Relaxed structures: Li2PtH6

Biaxial strain was applied to Li2PtH6 in the (001) plane. Positive strain is tensile. The atoms and the rest of the lattice relaxed, so that the only stress is the imposed one.

Li2PtH6 (Fm-3m), relaxed in optB88-vdW (CP2K):
{"group": "Fm-3m", "cell": {"a": 6.693}, "sites": [["H", "24e", 0, 0, 0.2464], ["Li", "8c", 0.25, 0.25, 0.25], ["Pt", "4a", 0, 0, 0]]}

Li2PtH6 (Fm-3m), +1.2% biaxial strain in the (001) plane, relaxed in r2SCAN (our DFT code):
{"group": "I4/mmm", "cell": {"a": 4.788, "c": 6.644}, "sites": [["H", "4e", 0, 0, 0.2454], ["H", "8h", 0.2409, 0.2409, 0], ["Li", "4d", 0, 0.5, 0.25], ["Pt", "2a", 0, 0, 0]]}

Li2PtH6 (Fm-3m), +1.2% biaxial strain in the (001) plane, relaxed in PBEsol (Quantum ESPRESSO):
{"group": "I4/mmm", "cell": {"a": 4.719, "c": 6.545}, "sites": [["H", "4e", 0, 0, 0.2506], ["H", "8h", 0.2459, 0.2459, 0], ["Li", "4d", 0, 0.5, 0.25], ["Pt", "2a", 0, 0, 0]]}

Li2PtH6 (Fm-3m), +1.2% biaxial strain in the (001) plane, relaxed in optB88-vdW (CP2K):
{"group": "I4/mmm", "cell": {"a": 4.79, "c": 6.647}, "sites": [["H", "4e", 0, 0, 0.2482], ["H", "8h", 0.2436, 0.2436, 0], ["Li", "4d", 0, 0.5, 0.25], ["Pt", "2a", 0, 0, 0]]}

Li2PtH6 (Fm-3m), +2.4% biaxial strain in the (001) plane, relaxed in r2SCAN (our DFT code):
{"group": "I4/mmm", "cell": {"a": 4.845, "c": 6.598}, "sites": [["H", "4e", 0, 0, 0.2472], ["H", "8h", 0.2382, 0.2382, 0], ["Li", "4d", 0, 0.5, 0.25], ["Pt", "2a", 0, 0, 0]]}

Li2PtH6 (Fm-3m), +2.4% biaxial strain in the (001) plane, relaxed in PBEsol (Quantum ESPRESSO):
{"group": "I4/mmm", "cell": {"a": 4.775, "c": 6.496}, "sites": [["H", "4e", 0, 0, 0.2526], ["H", "8h", 0.2431, 0.2431, 0], ["Li", "4d", 0, 0.5, 0.25], ["Pt", "2a", 0, 0, 0]]}

Li2PtH6 (Fm-3m), +2.4% biaxial strain in the (001) plane, relaxed in optB88-vdW (CP2K):
{"group": "I4/mmm", "cell": {"a": 4.847, "c": 6.602}, "sites": [["H", "4e", 0, 0, 0.25], ["H", "8h", 0.241, 0.241, 0], ["Li", "4d", 0, 0.5, 0.25], ["Pt", "2a", 0, 0, 0]]}

Li2PtH6 (Fm-3m), +3.6% biaxial strain in the (001) plane, relaxed in r2SCAN (our DFT code):
{"group": "I4/mmm", "cell": {"a": 4.901, "c": 6.553}, "sites": [["H", "4e", 0, 0, 0.2489], ["H", "8h", 0.2356, 0.2356, 0], ["Li", "4d", 0, 0.5, 0.25], ["Pt", "2a", 0, 0, 0]]}

Li2PtH6 (Fm-3m), +3.6% biaxial strain in the (001) plane, relaxed in PBEsol (Quantum ESPRESSO):
{"group": "I4/mmm", "cell": {"a": 4.831, "c": 6.446}, "sites": [["H", "4e", 0, 0, 0.2546], ["H", "8h", 0.2404, 0.2404, 0], ["Li", "4d", 0, 0.5, 0.25], ["Pt", "2a", 0, 0, 0]]}

Li2PtH6 (Fm-3m), +3.6% biaxial strain in the (001) plane, relaxed in LDA (VASP):
{"group": "I4/mmm", "cell": {"a": 4.769, "c": 6.35}, "sites": [["H", "4e", 0, 0, 0.2585], ["H", "8h", 0.2436, 0.2436, 0], ["Li", "4d", 0, 0.5, 0.25], ["Pt", "2a", 0, 0, 0]]}

Li2PtH6 (Fm-3m), +3.6% biaxial strain in the (001) plane, relaxed in optB88-vdW (CP2K):
{"group": "I4/mmm", "cell": {"a": 4.904, "c": 6.557}, "sites": [["H", "4e", 0, 0, 0.2518], ["H", "8h", 0.2383, 0.2383, 0], ["Li", "4d", 0, 0.5, 0.25], ["Pt", "2a", 0, 0, 0]]}

Li2PtH6 (Fm-3m), +3.6% biaxial strain in the (001) plane, other dimensions held, relaxed in r2SCAN (our DFT code):
{"group": "I4/mmm", "cell": {"a": 4.901, "c": 6.691}, "sites": [["H", "4e", 0, 0, 0.244], ["H", "8h", 0.2357, 0.2357, 0], ["Li", "4d", 0, 0.5, 0.25], ["Pt", "2a", 0, 0, 0]]}

Li2PtH6 (Fm-3m), +3.6% biaxial strain in the (001) plane, other dimensions held, relaxed in PBEsol (Quantum ESPRESSO):
{"group": "I4/mmm", "cell": {"a": 4.831, "c": 6.595}, "sites": [["H", "4e", 0, 0, 0.249], ["H", "8h", 0.2405, 0.2405, 0], ["Li", "4d", 0, 0.5, 0.25], ["Pt", "2a", 0, 0, 0]]}

Li2PtH6 (Fm-3m), +3.6% biaxial strain in the (001) plane, other dimensions held, relaxed in optB88-vdW (CP2K):
{"group": "I4/mmm", "cell": {"a": 4.904, "c": 6.694}, "sites": [["H", "4e", 0, 0, 0.2469], ["H", "8h", 0.2384, 0.2384, 0], ["Li", "4d", 0, 0.5, 0.25], ["Pt", "2a", 0, 0, 0]]}
